Relaxed structures: TaW2MoP4

Films of TaW2MoP4 with (11-20) faces were cut to different thicknesses. Each has the bulk's composition, and bare surfaces. The in-plane lattice was held at the bulk's, and all atoms relaxed.

The (11-20) surface of TaW2MoP4 (P-6m2), 4.8 Å film, relaxed in r2SCAN:
24
Lattice="12.8895 0 0 0 5.6334 0 0 0 16.2269" pbc="T T F"
P 4.72 0.887 6.248
P 8.17 0.887 6.248
P 1.608 0.863 6.279
P 11.281 0.863 6.279
Ta 6.445 2.635 6.726
Mo 0 2.692 6.947
W 3.149 2.69 6.919
W 9.74 2.69 6.919
W 3.28 0.114 8.113
W 9.61 0.114 8.113
Mo 0 0.165 8.113
Ta 6.445 0.282 8.113
P 4.88 3.919 8.113
P 8.01 3.919 8.113
P 1.601 4.072 8.113
P 11.289 4.072 8.113
Mo 0 2.692 9.28
W 3.149 2.69 9.308
W 9.74 2.69 9.308
Ta 6.445 2.635 9.501
P 1.608 0.863 9.947
P 11.281 0.863 9.947
P 4.72 0.887 9.979
P 8.17 0.887 9.979

The (11-20) surface of TaW2MoP4 (P-6m2), 4.8 Å film, relaxed in PBEsol:
24
Lattice="12.8762 0 0 0 5.5875 0 0 0 16.2269" pbc="T T F"
P 1.607 0.849 6.299
P 11.269 0.849 6.299
P 4.718 0.875 6.264
P 8.158 0.875 6.264
Ta 6.438 2.625 6.715
Mo 0 2.668 6.938
W 3.15 2.674 6.915
W 9.727 2.674 6.915
W 3.276 0.115 8.113
W 9.601 0.115 8.113
Mo 0 0.167 8.113
Ta 6.438 0.286 8.113
P 4.881 3.886 8.113
P 7.995 3.886 8.113
P 1.59 4.032 8.113
P 11.287 4.032 8.113
Mo 0 2.668 9.289
W 3.15 2.674 9.312
W 9.727 2.674 9.312
Ta 6.438 2.625 9.512
P 1.607 0.849 9.927
P 11.269 0.849 9.927
P 4.718 0.875 9.963
P 8.158 0.875 9.963

The (11-20) surface of TaW2MoP4 (P-6m2), 6.5 Å film, relaxed in r2SCAN:
32
Lattice="12.8895 0 0 0 5.6334 0 0 0 17.8404" pbc="T T F"
P 4.749 0.926 6.316
P 8.141 0.926 6.316
P 1.578 0.882 6.356
P 11.312 0.882 6.356
Ta 6.445 2.702 6.728
Mo 0 2.702 6.768
W 3.138 2.676 6.808
W 9.751 2.676 6.808
Mo 0 0.084 8.106
W 3.181 0.075 8.1
Ta 6.445 0.092 8.07
W 9.709 0.075 8.1
P 1.574 3.845 8.126
P 4.775 3.828 8.102
P 8.114 3.828 8.102
P 11.315 3.845 8.126
P 1.574 1.028 9.715
P 4.775 1.012 9.739
P 8.114 1.012 9.739
P 11.315 1.028 9.715
Mo 0 2.901 9.734
W 3.181 2.892 9.74
W 9.709 2.892 9.74
Ta 6.445 2.908 9.77
W 3.138 5.492 11.032
W 9.751 5.492 11.032
Mo 0 5.518 11.073
Ta 6.445 5.519 11.113
P 1.578 3.699 11.485
P 4.749 3.743 11.524
P 8.141 3.743 11.524
P 11.312 3.699 11.485

The (11-20) surface of TaW2MoP4 (P-6m2), 6.5 Å film, relaxed in PBEsol:
32
Lattice="12.8762 0 0 0 5.5875 0 0 0 17.8404" pbc="T T F"
P 4.748 0.915 6.347
P 8.128 0.915 6.347
P 1.579 0.877 6.378
P 11.297 0.877 6.378
Ta 6.438 2.694 6.713
Mo 0 2.683 6.782
W 3.14 2.665 6.811
W 9.736 2.665 6.811
Mo 0 0.083 8.106
W 3.182 0.07 8.104
Ta 6.438 0.086 8.071
W 9.694 0.07 8.104
P 1.57 3.813 8.139
P 4.78 3.788 8.115
P 8.096 3.788 8.115
P 11.306 3.813 8.139
P 1.57 1.019 9.702
P 4.78 0.994 9.725
P 8.096 0.994 9.725
P 11.306 1.019 9.702
Mo 0 2.877 9.734
W 3.182 2.863 9.736
W 9.694 2.863 9.736
Ta 6.438 2.88 9.77
W 3.14 5.459 11.029
W 9.736 5.459 11.029
Mo 0 5.476 11.059
Ta 6.438 5.488 11.127
P 1.579 3.67 11.462
P 4.748 3.709 11.494
P 8.128 3.709 11.494
P 11.297 3.67 11.462

The (11-20) surface of TaW2MoP4 (P-6m2), 8.1 Å film, relaxed in r2SCAN:
40
Lattice="12.8895 0 0 0 5.6334 0 0 0 19.4539" pbc="T T F"
P 1.58 0.84 6.341
P 11.309 0.84 6.341
P 4.735 0.907 6.339
P 8.155 0.907 6.339
Mo 0 2.667 6.733
Ta 6.445 2.695 6.707
W 3.133 2.66 6.759
W 9.757 2.66 6.759
Mo 0 0.065 8.136
W 3.168 0.063 8.119
Ta 6.445 0.091 8.082
W 9.721 0.063 8.119
P 1.57 3.824 8.101
P 4.753 3.829 8.07
P 8.136 3.829 8.07
P 11.32 3.824 8.101
P 1.591 1.007 9.727
P 4.783 0.993 9.727
P 8.106 0.993 9.727
P 11.299 1.007 9.727
Mo 0 2.893 9.727
W 3.179 2.9 9.727
Ta 6.445 2.891 9.727
W 9.71 2.9 9.727
Mo 0 0.065 11.318
W 3.168 0.063 11.335
W 9.721 0.063 11.335
Ta 6.445 0.091 11.372
P 1.57 3.824 11.353
P 4.753 3.829 11.384
P 8.136 3.829 11.384
P 11.32 3.824 11.353
Mo 0 2.667 12.721
W 3.133 2.66 12.695
Ta 6.445 2.695 12.747
W 9.757 2.66 12.695
P 1.58 0.84 13.112
P 11.309 0.84 13.112
P 4.735 0.907 13.115
P 8.155 0.907 13.115

The (11-20) surface of TaW2MoP4 (P-6m2), 8.1 Å film, relaxed in PBEsol:
40
Lattice="12.8762 0 0 0 5.5875 0 0 0 19.4539" pbc="T T F"
P 1.578 0.837 6.372
P 11.298 0.837 6.372
P 4.734 0.892 6.369
P 8.142 0.892 6.369
Ta 6.438 2.675 6.706
Mo 0 2.648 6.755
W 3.132 2.648 6.771
W 9.744 2.648 6.771
Mo 0 0.069 8.148
W 3.17 0.063 8.131
Ta 6.438 0.085 8.095
W 9.706 0.063 8.131
P 1.566 3.796 8.115
P 4.757 3.792 8.086
P 8.119 3.792 8.086
P 11.311 3.796 8.115
P 1.587 1 9.727
P 4.782 0.982 9.727
P 8.094 0.982 9.727
P 11.289 1 9.727
Mo 0 2.866 9.727
W 3.177 2.869 9.727
Ta 6.438 2.865 9.727
W 9.699 2.869 9.727
Mo 0 0.069 11.306
W 3.17 0.063 11.323
W 9.706 0.063 11.323
P 1.566 3.796 11.339
P 11.311 3.796 11.339
Ta 6.438 0.085 11.359
P 4.757 3.792 11.368
P 8.119 3.792 11.368
Mo 0 2.648 12.699
W 3.132 2.648 12.683
W 9.744 2.648 12.683
Ta 6.438 2.675 12.748
P 1.578 0.837 13.082
P 11.298 0.837 13.082
P 4.734 0.892 13.085
P 8.142 0.892 13.085
